Tetragonal TaMn2Ga from first principles

The starting structure is a calculated one from the Alexandria database (agm001215125).

Structure relaxed by PBEsol in the program VASP. Relaxed separately: the machine-learned potential PET-OMat-S.

Computing times, on virtual CPUs of a shared Intel Xeon server
Method | k-points | One run
PBEsol (VASP) | 9×9×12 | not given
rMS-RPBEl (VASP) | 9×9×12 | not given
r2SCAN (GPAW) | 9×9×12 | 1.9 min on 8 CPUs
PET-OMat-S | n/a | under 1 s on 1 CPU
PBEsol+DMFT (w2dynamics) | 18×14×14 | not given
One run is the wall time to compute the 4-atom cell from scratch, at fixed geometry with those k-points, plus any analysis of its bands, orbitals and charges, which differs between methods. DMFT's k-points and times are for primitive cells, which can have fewer atoms, and one run covers its bands and all the iterations of its loop.

The formation energy's elemental references include antiferromagnetic fcc Mn. The anisotropy is the energy with the spins across an axis, as a mean over such directions, less that with them along it. Here that axis is the crystal's main axis of symmetry. It is the spin-orbit part alone, with no dipolar or shape energy, for a perfectly ordered crystal at 0 K, from the magnetic force theorem on a finer k-mesh than the one listed (in the first method, 16×16×21). In tests on 17 metals, PBEsol gave the measured sign for 16, but came within a factor of two for only 10. Bulk TaMn2Ga was computed with parallel spins. At its relaxed geometry under PBEsol, the lower of two antiparallel starts ends about 60 meV per magnetic atom higher, and no other order was tried. A review of the runs doubts the spin moment per atom, volume per atom and formation energy from r2SCAN (GPAW), as the run may have ended in a false, metastable or unconverged electronic or spin state.

Property | Method and value
Formation energy (eV/atom) | PBEsol gives −0.223, PET-OMat-S gives −0.222
Spin moment per atom (μB) | PBEsol gives 0.53
Volume per atom (Å³) | PBEsol gives 13.05, PET-OMat-S gives 13.61
Magnetocrystalline anisotropy (positive for an easy axis), in meV/atom | PBEsol gives 0.317

It has no band gap in PBEsol, and the states at the Fermi level are mainly Mn d. r2SCAN in the program GPAW disagrees on the spin moment per atom, giving 0.82 μB. LDA in the program GPAW disagrees on the magnetocrystalline anisotropy (positive for an easy axis), giving 0.228 meV/atom. Dynamical mean-field theory (PBEsol+DMFT in w2dynamics; U = 6 eV and J = 0.76 eV on Mn d) describes the paramagnet at 600 K. Such results depend on U and J. The paramagnet is a metal whose quasiparticles are damped, so its mass enhancement is rough. It has a mass enhancement of 2.2 and unscreened d moments of up to 1.0 μB.

At 0 K, PBEsol finds no imaginary vibration at the zone centre.

The crystal is tetragonal (P4/mmm). Its primitive cell in POSCAR format:
TaMn2Ga
1.0
-4.0701 0 0
0 -4.0701 0
0 0 3.1509
Mn Ga Ta
2 1 1
Direct
0 0.5 0.5
0.5 0 0.5
0.5 0.5 0
0 0 0